Ca2Pt3InAl4 (P-4m2)

The starting structure is a calculated one from the Alexandria database (agm004520091).

Our DFT code relaxed the cell in r2SCAN, with our DFT code's soft PAW datasets, plane waves to 500 eV, Gaussian smearing of 0.1 eV. A copy was also relaxed with PBEsol (our DFT code), the machine-learned potential PET-OMat-S and the hybrid HSE06 (our DFT code).

Computing times, on virtual CPUs of a shared AMD EPYC server
Method | k-points | One run
r2SCAN (our DFT code) | 7×7×3 | 44 s on 1 CPU
r2SCAN (VASP) | 7×7×3 | not given
PBEsol (our DFT code) | 7×7×3 | 28 s on 1 CPU
r2SCAN+SOC (our DFT code) | 7×7×3 | 77 s on 2 CPUs
MGGAC (VASP) | 7×7×3 | not given
HSE06 (our DFT code) | 7×7×3 | 55 s on 4 CPUs
PET-OMat-S | n/a | under 1 s on 1 CPU
One run is the wall time to compute the 10-atom cell from scratch, at fixed geometry with those k-points, plus any analysis of its bands, orbitals and charges, which differs between methods.

HSE06 tends to make a metal's bands too wide and its moments too large, so a GGA is often nearer to measurement. The density of states is a broadened average over interpolated bands, and can be 20% or more from the value at the Fermi level itself.

Property | Method and value
Formation energy (eV/atom) | r2SCAN gives −0.903, PBEsol gives −0.809, PET-OMat-S gives −0.819, HSE06 gives −0.903
Bulk modulus (GPa) | PBEsol gives 100, PET-OMat-S gives 89, HSE06 gives 97
Density of states within 0.4 eV of E_F (states/eV per atom) | r2SCAN gives 0.44, PBEsol gives 0.46, HSE06 gives 0.38

At 0 K, PBEsol finds no imaginary vibration at the zone centre.

The crystal is tetragonal (P-4m2). Its primitive cell in JSON:
{"lattice_angstrom": [[4.2331, 0.0, 0.0], [0.0, 4.2331, 0.0], [0.0, 0.0, 10.9081]], "species": ["Al", "Al", "Al", "Al", "Ca", "Ca", "In", "Pt", "Pt", "Pt"], "fractional": [[0.5, 0.5, 0.5], [0.0, 0.0, 0.5], [0.0, 0.5, 0.8521], [0.5, 0.0, 0.1479], [0.0, 0.5, 0.2573], [0.5, 0.0, 0.7427], [0.5, 0.5, 0.0], [0.0, 0.0, 0.0], [0.0, 0.5, 0.6258], [0.5, 0.0, 0.3742]]}